Relaxed structures: SnSi4Ge5

In SnSi4Ge5, one Si atom in 12 was replaced by Al or Ga. All runs used one cell of 30 atoms, in which the atoms and the lattice relaxed.

Al substituting for Si in SnSi4Ge5 (I-4), 1 in 12, relaxed in LDA (GPAW):
30
Lattice="-8.9203 -0.0169 0.0012 -0.0169 -8.8927 -0.0034 -4.4696 -4.4515 8.4026" pbc="T T T"
Al -3.575 -7.161 0.003
Si -1.752 -3.526 0.026
Si -5.356 -1.775 0.013
Ge -2.549 -5.365 1.297
Ge -6.366 -3.54 1.275
Ge -4.498 -8.941 1.414
Ge -7.987 -7.026 1.524
Ge -0.936 -1.839 1.503
Si -2.732 -9.787 2.802
Si -6.229 -8.047 2.809
Si -9.816 -6.174 2.814
Sn -4.463 -4.455 2.788
Si -8.033 -2.72 2.793
Ge -7.079 -9.859 4.107
Ge -10.823 -7.952 4.077
Ge -8.907 -4.455 4.224
Ge -5.415 -6.353 4.29
Ge -3.508 -2.577 4.297
Si -5.357 -10.645 5.577
Sn -8.967 -8.917 5.619
Si -3.582 -7.158 5.599
Si -7.15 -5.35 5.604
Si -10.681 -3.574 5.604
Ge -6.336 -12.402 6.852
Ge -11.486 -5.423 6.893
Ge -4.514 -8.887 7
Ge -9.948 -10.788 7.116
Ge -7.984 -7.025 7.112
Sn -13.385 -13.339 8.38
Si -11.698 -9.805 8.391

Ga substituting for Si in SnSi4Ge5 (I-4), 1 in 12, relaxed in LDA (GPAW):
30
Lattice="-8.9107 -0.014 0.0023 -0.014 -8.8858 -0.0036 -4.4645 -4.4465 8.3963" pbc="T T T"
Ga -3.569 -7.157 0.003
Si -1.75 -3.532 0.023
Si -5.347 -1.767 0.012
Ge -2.559 -5.374 1.288
Ge -6.355 -3.53 1.276
Ge -4.485 -8.916 1.402
Ge -7.976 -7.02 1.522
Ge -0.939 -1.845 1.503
Si -2.729 -9.776 2.797
Si -6.216 -8.033 2.805
Si -9.808 -6.17 2.806
Sn -4.456 -4.449 2.788
Si -8.023 -2.715 2.792
Ge -7.065 -9.847 4.101
Ge -10.81 -7.943 4.075
Ge -8.901 -4.449 4.217
Ge -5.41 -6.341 4.291
Ge -3.506 -2.57 4.297
Si -5.354 -10.636 5.58
Sn -8.952 -8.906 5.613
Si -3.577 -7.151 5.593
Si -7.148 -5.339 5.603
Si -10.666 -3.566 5.603
Ge -6.338 -12.387 6.863
Ge -11.475 -5.414 6.888
Ge -4.5 -8.882 6.996
Ge -9.915 -10.781 7.115
Ge -7.973 -7.017 7.108
Sn -13.37 -13.329 8.376
Si -11.672 -9.796 8.387
